Computed properties of CaIn4As2 (C2/m)

This crystal was built from BaIn4Bi2 (C2/m) by replacing Bi by As, then replacing Ba by Ca.

How was it computed?
VASP relaxed the cell in r2SCAN, with PBE PAW potentials (Ca_sv, As, In_d), a 520 eV cutoff, Gaussian smearing of 0.1 eV. A copy was also relaxed with PBEsol (VASP) and the machine-learned potential PET-OMat-S.

Computing times, on virtual CPUs of a shared AMD EPYC server
Method | k-points | One run
r2SCAN (VASP) | 11×11×5 | 4.2 min on 16 CPUs
PBEsol (VASP) | 11×11×5 | 3.9 min on 8 CPUs
PET-OMat-S | n/a | under 1 s on 1 CPU
One run is the wall time to compute the 7-atom cell from scratch, at fixed geometry with those k-points, plus any analysis of its bands, orbitals and charges, which differs between methods.

A machine-learned potential finds that this structure, once disturbed, distorts and gains at least 13 meV per atom. The density of states is a broadened average over interpolated bands, and can be 20% or more from the value at the Fermi level itself.

Where are the atoms?
The crystal is monoclinic (C2/m). Its primitive cell in extended XYZ format, in Å:
7
Lattice="5.9425 -1.9569 -0.9602 5.9425 1.9569 -0.9602 -3.4418 0 8.3336" pbc="T T T"
In -0.382 0 3.319
In 8.825 0 3.094
In 3.284 0 0.971
In 5.159 0 5.443
Ca 0 0 0
As 1.274 0 5.502
As 7.169 0 0.911

What does the calculation predict?
Method | Formation energy (eV/atom) | Volume per atom (Å³) | Density of states at E_F (states/eV per atom)
r2SCAN | −0.347 | 25.84 | 0.31
PBEsol | −0.276 | 24.72 | 0.38
PET-OMat-S | −0.271 | 26.33 | n/a

It has no band gap in r2SCAN, and the states at the Fermi level are mainly In p, In s and As p.

What is known of its stability?
At 0 K, PET-OMat-S finds almost no stiffness against one strain.